Relaxed structures: ZrPtSe4

In ZrPtSe4, one Pt atom in 4 was replaced by Al, In or Sb. All runs used one cell of 24 atoms, in which the atoms and the lattice relaxed.

Al substituting for Pt in ZrPtSe4 (P-3m1), 1 in 4, relaxed in PBE+D3(BJ) (VASP):
{"group": "P-3m1", "cell": {"a": 7.425, "c": 11.175}, "sites": [["Al", "1b", 0, 0, 0.5], ["Pt", "3f", 0, 0.5, 0.5], ["Se", "2d", "1/3", "2/3", 0.3842], ["Se", "2d", "1/3", "2/3", 0.8573], ["Se", "6i", 0.1663, 0.3326, 0.145], ["Se", "6i", 0.1683, 0.3366, 0.62], ["Zr", "1a", 0, 0, 0], ["Zr", "3e", 0, 0.5, 0]]}

In substituting for Pt in ZrPtSe4 (P-3m1), 1 in 4, relaxed in PBE+D3(BJ) (VASP):
{"group": "P-3m1", "cell": {"a": 7.509, "c": 11.25}, "sites": [["In", "1b", 0, 0, 0.5], ["Pt", "3f", 0, 0.5, 0.5], ["Se", "2d", "1/3", "2/3", 0.3857], ["Se", "2d", "1/3", "2/3", 0.8607], ["Se", "6i", 0.1663, 0.3326, 0.1427], ["Se", "6i", 0.1781, 0.3563, 0.6238], ["Zr", "1a", 0, 0, 0], ["Zr", "3e", 0, 0.5, 0]]}

Sb substituting for Pt in ZrPtSe4 (P-3m1), 1 in 4, relaxed in PBE+D3(BJ) (VASP):
{"group": "P-3m1", "cell": {"a": 7.467, "c": 11.283}, "sites": [["Pt", "3f", 0, 0.5, 0.5], ["Sb", "1b", 0, 0, 0.5], ["Se", "2d", "1/3", "2/3", 0.3822], ["Se", "2d", "1/3", "2/3", 0.8589], ["Se", "6i", 0.1665, 0.3329, 0.1437], ["Se", "6i", 0.1774, 0.3549, 0.625], ["Zr", "1a", 0, 0, 0], ["Zr", "3e", 0, 0.5, 0]]}
